Relaxed structures: MgPb

Films of MgPb with (11-20) faces were cut to different thicknesses. Each has the bulk's composition, and bare surfaces. The in-plane lattice was held at the bulk's, and all atoms relaxed.

The (11-20) surface of MgPb (R-3m), 3.6 Å film, relaxed in PBE (VASP):
4
Lattice="5.3085 0.0016 0 -2.3916 5.6869 0 0 0 14.7794" pbc="T T F"
Pb 2.654 0.001 6.417
Mg -1.196 2.843 7.125
Mg 0 0 7.655
Pb 1.458 2.844 8.363

The (11-20) surface of MgPb (R-3m), 5.3 Å film, relaxed in PBE (VASP):
6
Lattice="5.3085 0.0016 0 -2.3916 5.6869 0 0 0 16.5588" pbc="T T F"
Pb 2.654 0.001 6.619
Mg -1.196 2.843 6.716
Mg 0 0 8.279
Pb 1.458 2.844 8.279
Mg -1.196 2.843 9.842
Pb 2.654 0.001 9.94

The (11-20) surface of MgPb (R-3m), 7.1 Å film, relaxed in PBE (VASP):
8
Lattice="5.3085 0.0016 0 -2.3916 5.6869 0 0 0 18.3381" pbc="T T F"
Pb 2.654 0.001 6.66
Mg -1.196 2.843 6.883
Mg 0 0 8.124
Pb 1.458 2.844 8.29
Pb 2.654 0.001 10.048
Mg -1.196 2.843 10.214
Mg 0 0 11.456
Pb 1.458 2.844 11.679

The (11-20) surface of MgPb (R-3m), 8.9 Å film, relaxed in PBE (VASP):
10
Lattice="5.3085 0.0016 0 -2.3916 5.6869 0 0 0 20.1175" pbc="T T F"
Pb 2.654 0.001 6.556
Mg -1.196 2.843 6.767
Mg 0 0 8.206
Pb 1.458 2.844 8.296
Pb 2.654 0.001 10.059
Mg -1.196 2.843 10.059
Pb 1.458 2.844 11.821
Mg 0 0 11.911
Mg -1.196 2.843 13.35
Pb 2.654 0.001 13.562
